Relaxed structures: LaTaO4

In LaTaO4, every La atom was replaced by Ti or Lu. Each began in the structure of LaTaO4, and the atoms and the lattice relaxed within its symmetry.

LaTaO4 (Cmc21), relaxed in r2SCAN (VASP):
{"group": "Cmc2_1", "cell": {"a": 3.956, "b": 14.736, "c": 5.646}, "sites": [["La", "4a", 0, 0.1719, 0.0107], ["O", "4a", 0, 0.0869, 0.431], ["O", "4a", 0, 0.3009, 0.7567], ["O", "4a", 0, 0.3365, 0.2314], ["O", "4a", 0, 0.4692, 0.6209], ["Ta", "4a", 0, 0.4148, 0.9634]]}

TiTaO4 (Cmc21), spin-polarized, unstable to distortion according to a learned potential, relaxed in r2SCAN (VASP):
{"group": "Cmc2_1", "cell": {"a": 3.688, "b": 15.778, "c": 5.118}, "sites": [["O", "4a", 0, 0.112, 0.3463], ["O", "4a", 0, 0.285, 0.7443], ["O", "4a", 0, 0.3316, 0.249], ["O", "4a", 0, 0.493, 0.6541], ["Ta", "4a", 0, 0.4108, 0.9545], ["Ti", "4a", 0, 0.2158, 0.0658]]}

LuTaO4 (Cmc21), relaxed in r2SCAN (VASP):
{"group": "Cmc2_1", "cell": {"a": 3.819, "b": 15.306, "c": 5.36}, "sites": [["Lu", "4a", 0, 0.1979, 0.0309], ["O", "4a", 0, 0.1014, 0.4001], ["O", "4a", 0, 0.2981, 0.7411], ["O", "4a", 0, 0.3322, 0.2436], ["O", "4a", 0, 0.4792, 0.6337], ["Ta", "4a", 0, 0.4144, 0.9647]]}

LuTaO4 (Cmc21), relaxed in PBEsol (VASP):
{"group": "Cmc2_1", "cell": {"a": 3.811, "b": 15.338, "c": 5.341}, "sites": [["Lu", "4a", 0, 0.1997, 0.0321], ["O", "4a", 0, 0.1024, 0.3969], ["O", "4a", 0, 0.298, 0.7394], ["O", "4a", 0, 0.3311, 0.2434], ["O", "4a", 0, 0.4811, 0.6386], ["Ta", "4a", 0, 0.4138, 0.9636]]}

LuTaO4 (Cmc21), held on the lattice of LaTaO4, relaxed in r2SCAN (VASP):
{"group": "Cmc2_1", "cell": {"a": 3.956, "b": 14.734, "c": 5.646}, "sites": [["Lu", "4a", 0, 0.1969, 0.0534], ["O", "4a", 0, 0.0981, 0.3996], ["O", "4a", 0, 0.2959, 0.746], ["O", "4a", 0, 0.3329, 0.2274], ["O", "4a", 0, 0.4762, 0.6293], ["Ta", "4a", 0, 0.415, 0.9584]]}

LuTaO4 (Cmc21), held on the lattice of LaTaO4, relaxed in PBEsol (VASP):
{"group": "Cmc2_1", "cell": {"a": 3.945, "b": 14.676, "c": 5.599}, "sites": [["Lu", "4a", 0, 0.1974, 0.0533], ["O", "4a", 0, 0.0987, 0.3994], ["O", "4a", 0, 0.2953, 0.7449], ["O", "4a", 0, 0.3322, 0.23], ["O", "4a", 0, 0.4761, 0.6291], ["Ta", "4a", 0, 0.4144, 0.9573]]}
